Relaxed structures: TiAsS4

Sheets with different numbers of (100) layers were taken from layered TiAsS4, stacked as in the bulk. Indices refer to the conventional cell of the ordered crystal (P2/m). Each sheet stands free in vacuum, and its atoms and in-plane lattice relaxed.

TiAsS4 (P2/m), relaxed in rev-vdW-DF2 (Quantum ESPRESSO):
{"group": "P2/m", "cell": {"a": 5.636, "b": 3.416, "c": 6.175, "beta": 90.32}, "sites": [["As", "1f", 0, 0.5, 0.5], ["S", "2m", 0.2504, 0, 0.3222], ["S", "2n", 0.2469, 0.5, 0.8352], ["Ti", "1a", 0, 0, 0]]}

A sheet of TiAsS4 (P2/m), 1 layer, relaxed in r2SCAN+D3(BJ) (VASP):
6
Lattice="3.4043 0 0 0 6.0981 0 0 0 15.8179" pbc="T T F"
S 1.702 1.04 6.534
S 0 4.099 6.514
Ti 0 0 7.909
As 1.702 3.049 7.909
S 0 1.999 9.304
S 1.702 5.058 9.284

A sheet of TiAsS4 (P2/m), 1 layer, relaxed in rev-vdW-DF2 (Quantum ESPRESSO):
6
Lattice="3.4038 0 0 0 6.1415 0 0 0 15.8179" pbc="T T F"
S 1.702 1.03 6.514
S 0 4.161 6.491
Ti 0 0 7.909
As 1.702 3.071 7.909
S 0 1.98 9.327
S 1.702 5.112 9.304

A sheet of TiAsS4 (P2/m), 2 layers, relaxed in r2SCAN+D3(BJ) (VASP):
12
Lattice="3.4022 0 0 0 6.0983 0 0 0 21.4311" pbc="T T F"
S 0 4.107 6.424
S 1.701 1.022 6.452
As 1.701 3.025 7.786
Ti 0 6.097 7.867
S 0 2.003 9.209
S 1.701 5.045 9.205
S 1.701 1.021 12.226
S 0 4.063 12.222
As 1.701 3.041 13.645
Ti 0 6.067 13.564
S 0 1.959 15.007
S 1.701 5.044 14.98

A sheet of TiAsS4 (P2/m), 2 layers, relaxed in rev-vdW-DF2 (Quantum ESPRESSO):
12
Lattice="3.399 0 0 0 6.1532 0 0 0 21.4311" pbc="T T F"
S 0 4.19 6.418
S 1.699 1.002 6.455
As 1.699 3.041 7.779
Ti 0 0 7.921
S 0 1.997 9.253
S 1.699 5.105 9.256
S 1.699 1.016 12.175
S 0 4.123 12.179
Ti 0 6.121 13.51
As 1.699 3.079 13.652
S 0 1.93 15.013
S 1.699 5.118 14.976
